Relaxed structures: SrIrNiZn

The outermost plane of Ir on both faces of a (11-20) film of SrIrNiZn was replaced by Co, Ru or Pt. The film has 16 atoms in its cell. They relaxed, at the in-plane lattice that an earlier step gave it.

A (11-20) film of SrIrNiZn, about 8 Å thick, relaxed in PBEsol:
16
Lattice="7.0798 0.0006 0 -2.0651 5.3015 0 0 0 19.3196" pbc="T T F"
Zn 4.645 0.691 6.38
Sr 2.384 2.632 6.565
Ir -1.029 2.717 6.645
Ni 0.363 4.644 6.567
Sr 4.995 5.288 8.405
Ir 3.423 0.136 8.514
Ni 4.929 2.053 8.636
Zn 0.126 3.257 8.72
Zn 4.698 0.607 10.6
Ni 0.356 4.703 10.683
Ir 5.931 2.787 10.806
Sr 2.487 2.637 10.914
Ir 3.544 0.067 12.675
Ni 4.936 1.993 12.752
Sr 4.891 5.283 12.755
Zn 0.073 3.341 12.94

A (11-20) film of SrIrNiZn, about 8 Å thick, relaxed in r2SCAN:
16
Lattice="7.0798 0.0006 0 -2.0651 5.3015 0 0 0 19.3196" pbc="T T F"
Zn 4.646 0.699 6.358
Sr 2.368 2.626 6.474
Ir -1.036 2.731 6.624
Ni 0.367 4.655 6.558
Sr 4.982 5.281 8.409
Ir 3.448 0.12 8.506
Ni 4.943 2.046 8.631
Zn 0.12 3.262 8.707
Zn 4.692 0.611 10.613
Ni 0.371 4.696 10.689
Ir 5.955 2.771 10.813
Sr 2.475 2.63 10.91
Ir 3.537 0.08 12.695
Ni 4.939 2.005 12.762
Sr 4.875 5.277 12.846
Zn 0.073 3.349 12.961

A (11-20) film of SrIrNiZn, about 8 Å thick, with Co for the outermost Ir, spin-polarized, relaxed in PBEsol:
16
Lattice="7.0798 0.0006 0 -2.0651 5.3015 0 0 0 19.5594" pbc="T T F"
Zn 4.714 0.694 6.573
Sr 2.411 2.648 6.703
Ni 0.292 4.602 6.736
Co 5.973 2.76 6.828
Ir 3.442 0.122 8.643
Ni 4.976 2.051 8.739
Sr 5.007 5.286 8.677
Zn 0.101 3.256 8.803
Zn 4.674 0.605 10.757
Ni 0.404 4.701 10.821
Sr 2.499 2.635 10.882
Ir 5.949 2.774 10.917
Co 3.466 0.109 12.732
Ni 4.865 1.952 12.823
Sr 4.918 5.299 12.856
Zn 0.141 3.344 12.987

A (11-20) film of SrIrNiZn, about 8 Å thick, with Co for the outermost Ir, spin-polarized, relaxed in r2SCAN (doubtful):
16
Lattice="7.0798 0.0006 0 -2.0651 5.3015 0 0 0 19.5594" pbc="T T F"
Zn 4.693 0.647 6.571
Sr 2.402 2.648 6.574
Co 5.996 2.756 6.712
Ni 0.29 4.649 6.745
Ir 3.452 0.12 8.666
Ni 4.986 2.051 8.698
Sr 4.995 5.286 8.749
Zn 0.102 3.262 8.772
Zn 4.675 0.612 10.787
Sr 2.488 2.635 10.811
Ir 5.96 2.771 10.894
Ni 0.413 4.701 10.862
Co 3.488 0.105 12.848
Ni 4.862 1.998 12.814
Zn 0.121 3.297 12.989
Sr 4.909 5.299 12.985

A (11-20) film of SrIrNiZn, about 8 Å thick, with Ru for the outermost Ir, spin-polarized, relaxed in PBEsol:
16
Lattice="7.0798 0.0006 0 -2.0651 5.3015 0 0 0 19.5594" pbc="T T F"
Zn 4.673 0.645 6.499
Sr 2.411 2.624 6.715
Ni 0.336 4.64 6.701
Ru 6.001 2.746 6.776
Ir 3.429 0.144 8.634
Sr 4.999 5.3 8.576
Ni 4.946 2.059 8.734
Zn 0.122 3.261 8.83
Zn 4.694 0.61 10.729
Ni 0.373 4.709 10.826
Ir 5.937 2.795 10.925
Sr 2.492 2.649 10.983
Ru 3.494 0.095 12.783
Sr 4.919 5.275 12.844
Ni 4.908 1.99 12.858
Zn 0.1 3.296 13.06

A (11-20) film of SrIrNiZn, about 8 Å thick, with Ru for the outermost Ir, spin-polarized, relaxed in r2SCAN (doubtful):
16
Lattice="7.0798 0.0006 0 -2.0651 5.3015 0 0 0 19.5594" pbc="T T F"
Zn 4.664 0.615 6.485
Sr 2.396 2.605 6.592
Ru 6.008 2.726 6.7
Ni 0.335 4.648 6.71
Sr 7.054 0.003 8.614
Ir 3.438 0.162 8.645
Ni 4.965 2.082 8.703
Zn 0.123 3.277 8.802
Zn 4.695 0.626 10.758
Sr 2.481 2.654 10.945
Ir 5.945 2.813 10.915
Ni 0.393 4.732 10.856
Ni 4.907 1.997 12.849
Ru 3.501 0.075 12.859
Sr 4.903 5.257 12.967
Zn 0.092 3.265 13.074

A (11-20) film of SrIrNiZn, about 8 Å thick, with Pt for the outermost Ir, relaxed in PBEsol:
16
Lattice="7.0798 0.0006 0 -2.0651 5.3015 0 0 0 19.5594" pbc="T T F"
Zn 4.644 0.664 6.54
Sr 2.371 2.617 6.621
Pt -1.021 2.704 6.698
Ni 0.399 4.673 6.705
Sr 4.993 5.279 8.595
Ir 3.395 0.175 8.679
Ni 4.91 2.054 8.775
Zn 0.146 3.252 8.803
Zn 4.718 0.601 10.757
Ni 0.337 4.704 10.784
Ir 5.902 2.826 10.881
Sr 2.486 2.628 10.964
Pt 3.552 0.054 12.861
Ni 4.971 2.023 12.854
Sr 4.878 5.268 12.939
Zn 0.072 3.314 13.019

A (11-20) film of SrIrNiZn, about 8 Å thick, with Pt for the outermost Ir, relaxed in r2SCAN:
16
Lattice="7.0798 0.0006 0 -2.0651 5.3015 0 0 0 19.5594" pbc="T T F"
Zn 4.646 0.677 6.518
Sr 2.352 2.613 6.517
Pt -1.038 2.73 6.677
Ni 0.4 4.692 6.694
Sr 4.981 5.265 8.599
Ir 3.425 0.152 8.671
Ni 4.925 2.041 8.774
Zn 0.147 3.248 8.786
Zn 4.72 0.598 10.774
Ni 0.352 4.692 10.785
Ir 5.932 2.803 10.888
Sr 2.474 2.614 10.961
Pt 3.535 0.079 12.883
Ni 4.972 2.041 12.865
Zn 0.073 3.327 13.042
Sr 4.859 5.264 13.042
